Relaxed structures: PtPBr

One point defect at a time was put into PtPBr: P vacancy; Br-on-Pt antisite. The perfect cell has 27 atoms. Its lattice was held, and the atoms relaxed.

A neutral P vacancy in PtPBr (P3m1), 27-atom cell, relaxed in r2SCAN+D3(BJ) (VASP):
{"group": "R3m", "cell": {"a": 10.471, "c": 18.626}, "sites": [["Br", "9b", 0.1089, 0.2178, 0.4789], ["Br", "9b", 0.1095, 0.2191, 0.1205], ["Br", "9b", 0.111, 0.2219, 0.8052], ["P", "3a", 0, 0, 0.2969], ["P", "3a", 0, 0, 0.968], ["P", "18c", 0.0019, 0.3292, 0.2974], ["Pt", "9b", 0.2137, 0.4273, 0.2338], ["Pt", "9b", 0.2197, 0.1099, 0.231], ["Pt", "9b", 0.2217, 0.1109, 0.9031]]}

A neutral P vacancy in PtPBr (P3m1), 27-atom cell, relaxed in rev-vdW-DF2 (VASP):
{"group": "R3m", "cell": {"a": 10.545, "c": 18.37}, "sites": [["Br", "9b", 0.1088, 0.2176, 0.4776], ["Br", "9b", 0.1095, 0.2189, 0.1176], ["Br", "9b", 0.111, 0.2219, 0.8038], ["P", "3a", 0, 0, 0.2988], ["P", "3a", 0, 0, 0.9702], ["P", "18c", 0.0014, 0.329, 0.2992], ["Pt", "9b", 0.2134, 0.4268, 0.2341], ["Pt", "9b", 0.2192, 0.1096, 0.2311], ["Pt", "9b", 0.2215, 0.1107, 0.9035]]}

A neutral Br-on-Pt antisite in PtPBr (P3m1), 27-atom cell, relaxed in r2SCAN+D3(BJ) (VASP):
{"group": "R3m", "cell": {"a": 10.471, "c": 18.626}, "sites": [["Br", "3a", 0, 0, 0.5266], ["Br", "9b", 0.2166, 0.1083, 0.362], ["Br", "9b", 0.2191, 0.1095, 0.0243], ["Br", "9b", 0.2211, 0.4422, 0.3493], ["P", "9b", 0.0501, 0.5251, 0.1926], ["P", "9b", 0.1073, 0.5536, 0.8509], ["P", "9b", 0.1077, 0.2154, 0.8472], ["Pt", "3a", 0, 0, 0.1212], ["Pt", "3a", 0, 0, 0.7766], ["Pt", "18c", 0.0005, 0.3348, 0.1161]]}

A neutral Br-on-Pt antisite in PtPBr (P3m1), 27-atom cell, relaxed in rev-vdW-DF2 (VASP):
{"group": "R3m", "cell": {"a": 10.545, "c": 18.37}, "sites": [["Br", "3a", 0, 0, 0.5254], ["Br", "9b", 0.2163, 0.1081, 0.3601], ["Br", "9b", 0.2183, 0.1091, 0.0228], ["Br", "9b", 0.2211, 0.4423, 0.3477], ["P", "9b", 0.0505, 0.5253, 0.1939], ["P", "9b", 0.107, 0.5535, 0.8529], ["P", "9b", 0.1078, 0.2155, 0.8488], ["Pt", "3a", 0, 0, 0.1225], ["Pt", "3a", 0, 0, 0.7766], ["Pt", "18c", 0.0003, 0.3342, 0.1162]]}
